Relaxed structures: SnGeSeTe

In SnGeSeTe, every Ge atom was replaced by Cd, Hg or Pb. Each began in the structure of SnGeSeTe, and the atoms and the lattice relaxed within its symmetry.

SnCdSeTe (Pmm2), unstable to distortion according to a learned potential, relaxed in PBEsol (VASP):
{"group": "Pmm2", "cell": {"a": 4.34, "b": 5.755, "c": 4.43}, "sites": [["Cd", "1a", 0, 0, 0.9032], ["Se", "1c", 0.5, 0, 0.5377], ["Sn", "1d", 0.5, 0.5, 0.5572], ["Te", "1b", 0, 0.5, 0.0859]]}

SnPbSeTe (Pm), relaxed in PBEsol (VASP):
{"group": "Pm", "cell": {"a": 4.382, "b": 4.383, "c": 6.321, "beta": 90.02}, "sites": [["Pb", "1a", 0.0187, 0, 0.9876], ["Se", "1b", 0.5212, 0.5, 0.9665], ["Sn", "1b", 0.5218, 0.5, 0.5234], ["Te", "1a", 0.0223, 0, 0.4805]]}

SnCdSeTe (Pm), held on the lattice of SnGeSeTe, relaxed in PBEsol (VASP):
{"group": "Pm", "cell": {"a": 4.468, "b": 4.156, "c": 5.922, "beta": 90.08}, "sites": [["Cd", "1a", 0.9326, 0, 0.9912], ["Se", "1b", 0.5358, 0.5, 0.9801], ["Sn", "1b", 0.5475, 0.5, 0.5008], ["Te", "1a", 0.0681, 0, 0.4859]]}
